Relaxed structures: Pd5SnSe2

One point defect at a time was put into a sheet of Pd5SnSe2: Se vacancy; Sn-on-Se antisite; Se-on-Sn antisite. The perfect cell has 32 atoms. Its lattice was held, and the atoms relaxed.

A sheet of Pd5SnSe2, relaxed in r2SCAN:
32
Lattice="8.0192 0 0 0 8.0192 0 0 0 20.1793" pbc="T T F"
Se 0 0 6.623
Se 4.01 0 6.623
Se 0 4.01 6.623
Se 4.01 4.01 6.623
Pd 2.005 0 8.11
Pd 6.014 0 8.11
Pd 0 2.005 8.11
Pd 4.01 2.005 8.11
Pd 2.005 4.01 8.11
Pd 6.014 4.01 8.11
Pd 0 6.014 8.11
Pd 4.01 6.014 8.11
Pd 0 0 10.09
Pd 4.01 0 10.09
Sn 2.005 2.005 10.09
Sn 6.014 2.005 10.09
Pd 0 4.01 10.09
Pd 4.01 4.01 10.09
Sn 2.005 6.014 10.09
Sn 6.014 6.014 10.09
Pd 2.005 0 12.07
Pd 6.014 0 12.07
Pd 0 2.005 12.07
Pd 4.01 2.005 12.07
Pd 2.005 4.01 12.07
Pd 6.014 4.01 12.07
Pd 0 6.014 12.07
Pd 4.01 6.014 12.07
Se 0 0 13.557
Se 4.01 0 13.557
Se 0 4.01 13.557
Se 4.01 4.01 13.557

A sheet of Pd5SnSe2, relaxed in PBEsol:
32
Lattice="7.9328 0 0 0 7.9328 0 0 0 20.1793" pbc="T T F"
Se 0 0 6.623
Se 3.966 0 6.623
Se 0 3.966 6.623
Se 3.966 3.966 6.623
Pd 1.983 0 8.104
Pd 5.95 0 8.104
Pd 0 1.983 8.104
Pd 3.966 1.983 8.104
Pd 1.983 3.966 8.104
Pd 5.95 3.966 8.104
Pd 0 5.95 8.104
Pd 3.966 5.95 8.104
Pd 0 0 10.09
Pd 3.966 0 10.09
Sn 1.983 1.983 10.09
Sn 5.95 1.983 10.09
Pd 0 3.966 10.09
Pd 3.966 3.966 10.09
Sn 1.983 5.95 10.09
Sn 5.95 5.95 10.09
Pd 1.983 0 12.075
Pd 5.95 0 12.075
Pd 0 1.983 12.075
Pd 3.966 1.983 12.075
Pd 1.983 3.966 12.075
Pd 5.95 3.966 12.075
Pd 0 5.95 12.075
Pd 3.966 5.95 12.075
Se 0 0 13.556
Se 3.966 0 13.556
Se 0 3.966 13.556
Se 3.966 3.966 13.556

A sheet of Pd5SnSe2, relaxed in r2SCAN+D3(BJ):
32
Lattice="7.95 0 0 0 7.95 0 0 0 20.1793" pbc="T T F"
Se 0 0 6.597
Se 3.975 0 6.597
Se 0 3.975 6.597
Se 3.975 3.975 6.597
Pd 1.988 0 8.102
Pd 5.963 0 8.102
Pd 0 1.988 8.102
Pd 3.975 1.988 8.102
Pd 1.988 3.975 8.102
Pd 5.963 3.975 8.102
Pd 0 5.963 8.102
Pd 3.975 5.963 8.102
Pd 0 0 10.09
Pd 3.975 0 10.09
Sn 1.988 1.988 10.09
Sn 5.963 1.988 10.09
Pd 0 3.975 10.09
Pd 3.975 3.975 10.09
Sn 1.988 5.963 10.09
Sn 5.963 5.963 10.09
Pd 1.988 0 12.078
Pd 5.963 0 12.078
Pd 0 1.988 12.078
Pd 3.975 1.988 12.078
Pd 1.988 3.975 12.078
Pd 5.963 3.975 12.078
Pd 0 5.963 12.078
Pd 3.975 5.963 12.078
Se 0 0 13.582
Se 3.975 0 13.582
Se 0 3.975 13.582
Se 3.975 3.975 13.582

A neutral Se vacancy in a sheet of Pd5SnSe2, 32-atom cell, relaxed in r2SCAN:
31
Lattice="8.0192 0 0 0 8.0192 0 0 0 20.1793" pbc="T T F"
Se 4.01 4.01 6.622
Se 4.01 0 6.673
Se 0 4.01 6.673
Pd 1.971 0 8.119
Pd 6.048 0 8.119
Pd 0 1.971 8.119
Pd 4.01 2.01 8.103
Pd 2.01 4.01 8.103
Pd 6.009 4.01 8.103
Pd 0 6.048 8.119
Pd 4.01 6.009 8.103
Pd 0 0 10.084
Pd 4.01 0 10.113
Sn 1.979 1.979 10.057
Sn 6.04 1.979 10.057
Pd 0 4.01 10.113
Pd 4.01 4.01 10.098
Sn 1.979 6.04 10.057
Sn 6.04 6.04 10.057
Pd 2.005 0 12.094
Pd 6.014 0 12.094
Pd 0 2.005 12.094
Pd 4.01 2.003 12.06
Pd 2.003 4.01 12.06
Pd 6.017 4.01 12.06
Pd 0 6.014 12.094
Pd 4.01 6.017 12.06
Se 4.01 4.01 13.54
Se 0 0 13.555
Se 4.01 0 13.569
Se 0 4.01 13.569

A neutral Se vacancy in a sheet of Pd5SnSe2, 32-atom cell, relaxed in PBEsol:
31
Lattice="7.9328 0 0 0 7.9328 0 0 0 20.1793" pbc="T T F"
Se 3.966 3.966 6.609
Se 3.966 0 6.678
Se 0 3.966 6.678
Pd 1.954 0 8.114
Pd 5.979 0 8.114
Pd 0 1.954 8.114
Pd 3.966 1.994 8.094
Pd 1.994 3.966 8.094
Pd 5.939 3.966 8.094
Pd 3.966 5.939 8.094
Pd 0 5.979 8.114
Pd 0 0 10.081
Pd 3.966 0 10.115
Sn 1.963 1.963 10.056
Sn 5.97 1.963 10.056
Pd 0 3.966 10.115
Pd 3.966 3.966 10.106
Sn 1.963 5.97 10.056
Sn 5.97 5.97 10.056
Pd 1.982 0 12.097
Pd 5.951 0 12.097
Pd 0 1.982 12.097
Pd 3.966 1.981 12.072
Pd 1.981 3.966 12.072
Pd 5.952 3.966 12.072
Pd 0 5.951 12.097
Pd 3.966 5.952 12.072
Se 3.966 3.966 13.54
Se 0 0 13.56
Se 3.966 0 13.565
Se 0 3.966 13.565

A neutral Sn-on-Se antisite in a sheet of Pd5SnSe2, 32-atom cell, relaxed in r2SCAN:
32
Lattice="8.0192 0 0 0 8.0192 0 0 0 20.1793" pbc="T T F"
Sn 0 0 6.299
Se 4.01 0 6.63
Se 0 4.01 6.63
Se 4.01 4.01 6.612
Pd 1.998 0 8.113
Pd 6.021 0 8.113
Pd 0 1.998 8.113
Pd 4.01 2.007 8.117
Pd 2.007 4.01 8.117
Pd 6.012 4.01 8.117
Pd 0 6.021 8.113
Pd 4.01 6.012 8.117
Pd 0 0 10.084
Pd 4.01 0 10.128
Sn 1.996 1.996 10.09
Sn 6.024 1.996 10.09
Pd 0 4.01 10.128
Pd 4.01 4.01 10.097
Sn 1.996 6.024 10.09
Sn 6.024 6.024 10.09
Pd 1.998 0 12.102
Pd 6.021 0 12.102
Pd 0 1.998 12.102
Pd 4.01 2.005 12.073
Pd 2.005 4.01 12.073
Pd 6.014 4.01 12.073
Pd 0 6.021 12.102
Pd 4.01 6.014 12.073
Se 0 0 13.584
Se 4.01 0 13.572
Se 0 4.01 13.572
Se 4.01 4.01 13.554

A neutral Sn-on-Se antisite in a sheet of Pd5SnSe2, 32-atom cell, relaxed in PBEsol:
32
Lattice="7.9328 0 0 0 7.9328 0 0 0 20.1793" pbc="T T F"
Sn 0 0 6.287
Se 3.966 0 6.633
Se 0 3.966 6.633
Se 3.966 3.966 6.61
Pd 1.98 0 8.111
Pd 5.953 0 8.111
Pd 0 1.98 8.111
Pd 3.966 1.986 8.108
Pd 1.986 3.966 8.108
Pd 5.947 3.966 8.108
Pd 3.966 5.947 8.108
Pd 0 5.953 8.111
Pd 0 0 10.086
Pd 3.966 0 10.128
Sn 1.976 1.976 10.089
Sn 5.957 1.976 10.089
Pd 0 3.966 10.128
Pd 3.966 3.966 10.099
Sn 1.976 5.957 10.089
Sn 5.957 5.957 10.089
Pd 1.977 0 12.106
Pd 5.956 0 12.106
Pd 0 1.977 12.106
Pd 3.966 1.983 12.082
Pd 1.983 3.966 12.082
Pd 5.95 3.966 12.082
Pd 3.966 5.95 12.082
Pd 0 5.956 12.106
Se 0 0 13.585
Se 3.966 0 13.57
Se 0 3.966 13.57
Se 3.966 3.966 13.556

A neutral Se-on-Sn antisite in a sheet of Pd5SnSe2, 32-atom cell, relaxed in r2SCAN:
32
Lattice="8.0192 0 0 0 8.0192 0 0 0 20.1793" pbc="T T F"
Se 4.03 4.03 6.636
Se 7.998 4.03 6.636
Se 4.03 7.998 6.636
Se 7.998 7.998 6.636
Pd 4.04 2.005 8.038
Pd 7.989 2.005 8.038
Pd 2.005 4.04 8.038
Pd 2.005 7.989 8.038
Pd 6.014 4.022 8.16
Pd 4.022 6.014 8.16
Pd 8.007 6.014 8.16
Pd 6.014 8.007 8.16
Pd 0.066 0.066 10.09
Pd 3.943 0.066 10.09
Se 2.005 2.005 10.09
Sn 6.014 2.005 10.09
Pd 0.066 3.943 10.09
Pd 3.943 3.943 10.09
Sn 2.005 6.014 10.09
Sn 6.014 6.014 10.09
Pd 6.014 4.022 12.019
Pd 4.022 6.014 12.019
Pd 8.007 6.014 12.019
Pd 6.014 8.007 12.019
Pd 4.04 2.005 12.141
Pd 7.989 2.005 12.141
Pd 2.005 4.04 12.141
Pd 2.005 7.989 12.141
Se 4.03 4.03 13.543
Se 7.998 4.03 13.543
Se 4.03 7.998 13.543
Se 7.998 7.998 13.543

A neutral Se-on-Sn antisite in a sheet of Pd5SnSe2, 32-atom cell, relaxed in PBEsol:
32
Lattice="7.9328 0 0 0 7.9328 0 0 0 20.1793" pbc="T T F"
Se 3.986 3.986 6.638
Se 7.913 3.986 6.638
Se 3.986 7.913 6.638
Se 7.913 7.913 6.638
Pd 3.981 1.983 8.045
Pd 7.918 1.983 8.045
Pd 1.983 3.981 8.045
Pd 1.983 7.918 8.045
Pd 5.95 3.974 8.15
Pd 3.974 5.95 8.15
Pd 7.925 5.95 8.15
Pd 5.95 7.925 8.15
Pd 0.063 0.063 10.09
Pd 3.903 0.063 10.09
Se 1.983 1.983 10.09
Sn 5.95 1.983 10.09
Pd 0.063 3.903 10.09
Pd 3.903 3.903 10.09
Sn 1.983 5.95 10.09
Sn 5.95 5.95 10.09
Pd 5.95 3.974 12.029
Pd 3.974 5.95 12.029
Pd 7.925 5.95 12.029
Pd 5.95 7.925 12.029
Pd 3.981 1.983 12.134
Pd 7.918 1.983 12.134
Pd 1.983 3.981 12.134
Pd 1.983 7.918 12.134
Se 3.986 3.986 13.541
Se 7.913 3.986 13.541
Se 3.986 7.913 13.541
Se 7.913 7.913 13.541

A neutral Se-on-Sn antisite in a sheet of Pd5SnSe2, 32-atom cell, relaxed in r2SCAN+D3(BJ):
32
Lattice="7.95 0 0 0 7.95 0 0 0 20.1793" pbc="T T F"
Se 3.997 3.997 6.609
Se 7.928 3.997 6.609
Se 3.997 7.928 6.609
Se 7.928 7.928 6.609
Pd 3.997 1.988 8.031
Pd 7.928 1.988 8.031
Pd 1.988 3.997 8.031
Pd 1.988 7.928 8.031
Pd 5.963 3.983 8.148
Pd 3.983 5.963 8.148
Pd 7.942 5.963 8.148
Pd 5.963 7.942 8.148
Pd 0.063 0.063 10.09
Pd 3.912 0.063 10.09
Se 1.988 1.988 10.09
Sn 5.963 1.988 10.09
Pd 0.063 3.912 10.09
Pd 3.912 3.912 10.09
Sn 1.988 5.963 10.09
Sn 5.963 5.963 10.09
Pd 5.963 3.983 12.031
Pd 3.983 5.963 12.031
Pd 7.942 5.963 12.031
Pd 5.963 7.942 12.031
Pd 3.997 1.988 12.148
Pd 7.928 1.988 12.148
Pd 1.988 3.997 12.148
Pd 1.988 7.928 12.148
Se 3.997 3.997 13.571
Se 7.928 3.997 13.571
Se 3.997 7.928 13.571
Se 7.928 7.928 13.571
